Relaxed structures: SnSiO4

Biaxial strain was applied to SnSiO4 in the (010) plane. Positive strain is tensile. Indices refer to the conventional cell of the ordered crystal (Cmmm). On the tetragonal axes of the simpler crystal in which Si and Sn aren't told apart, (010) is of the type {110}. The atoms and the rest of the lattice relaxed, so that the only stress is the imposed one.

SnSiO4 (Cmmm), +1% biaxial strain in the (010) plane, relaxed in PBE (GPAW):
{"group": "Cmmm", "cell": {"a": 6.393, "b": 6.489, "c": 3.007}, "sites": [["O", "4g", 0.2179, 0.5, 0], ["O", "4j", 0, 0.1771, 0.5], ["Si", "2a", 0, 0, 0], ["Sn", "2c", 0, 0.5, 0.5]]}

SnSiO4 (Cmmm), +2% biaxial strain in the (010) plane, relaxed in PBE (GPAW):
{"group": "Cmmm", "cell": {"a": 6.456, "b": 6.476, "c": 3.037}, "sites": [["O", "4g", 0.2177, 0.5, 0], ["O", "4j", 0, 0.177, 0.5], ["Si", "2a", 0, 0, 0], ["Sn", "2c", 0, 0.5, 0.5]]}

SnSiO4 (Cmmm), +3% biaxial strain in the (010) plane, relaxed in PBE (GPAW):
{"group": "Cmmm", "cell": {"a": 6.464, "b": 6.519, "c": 3.067}, "sites": [["O", "4h", 0.1769, 0, 0.5], ["O", "4i", 0, 0.2824, 0], ["Si", "2a", 0, 0, 0], ["Sn", "2c", 0, 0.5, 0.5]]}

SnSiO4 (Cmmm), +3% biaxial strain in the (010) plane, other dimensions held, relaxed in PBE (GPAW):
{"group": "Cmmm", "cell": {"a": 6.503, "b": 6.519, "c": 3.067}, "sites": [["O", "4h", 0.1766, 0, 0.5], ["O", "4i", 0, 0.2827, 0], ["Si", "2a", 0, 0, 0], ["Sn", "2c", 0, 0.5, 0.5]]}
